Relaxed structures: ZnGe2SnO5

In ZnGe2SnO5, every Zn atom was replaced by Mg or Cu. Each began in the structure of ZnGe2SnO5, and the atoms and the lattice relaxed within its symmetry.

ZnGe2SnO5 (P3m1), relaxed in rev-vdW-DF2 (VASP):
{"group": "P3m1", "cell": {"a": 3.207, "c": 15.1}, "sites": [["Ge", "1b", "1/3", "2/3", 0.8414], ["Ge", "1c", "2/3", "1/3", 0.0908], ["O", "1a", 0, 0, 0.0302], ["O", "1b", "1/3", "2/3", 0.2801], ["O", "1b", "1/3", "2/3", 0.6019], ["O", "1c", "2/3", "1/3", 0.4161], ["O", "1c", "2/3", "1/3", 0.7811], ["Sn", "1a", 0, 0, 0.3494], ["Zn", "1a", 0, 0, 0.609]]}

MgGe2SnO5 (P3m1), relaxed in rev-vdW-DF2 (VASP):
{"group": "P3m1", "cell": {"a": 3.22, "c": 14.988}, "sites": [["Ge", "1b", "1/3", "2/3", 0.8401], ["Ge", "1c", "2/3", "1/3", 0.0899], ["Mg", "1a", 0, 0, 0.6123], ["O", "1a", 0, 0, 0.0294], ["O", "1b", "1/3", "2/3", 0.2794], ["O", "1b", "1/3", "2/3", 0.6045], ["O", "1c", "2/3", "1/3", 0.4154], ["O", "1c", "2/3", "1/3", 0.78], ["Sn", "1a", 0, 0, 0.3491]]}

CuGe2SnO5 (P3m1), spin-polarized, relaxed in rev-vdW-DF2 (VASP):
{"group": "P3m1", "cell": {"a": 3.174, "c": 15.225}, "sites": [["Cu", "1a", 0, 0, 0.6061], ["Ge", "1b", "1/3", "2/3", 0.8379], ["Ge", "1c", "2/3", "1/3", 0.091], ["O", "1a", 0, 0, 0.0299], ["O", "1b", "1/3", "2/3", 0.2833], ["O", "1b", "1/3", "2/3", 0.602], ["O", "1c", "2/3", "1/3", 0.4199], ["O", "1c", "2/3", "1/3", 0.7773], ["Sn", "1a", 0, 0, 0.3528]]}
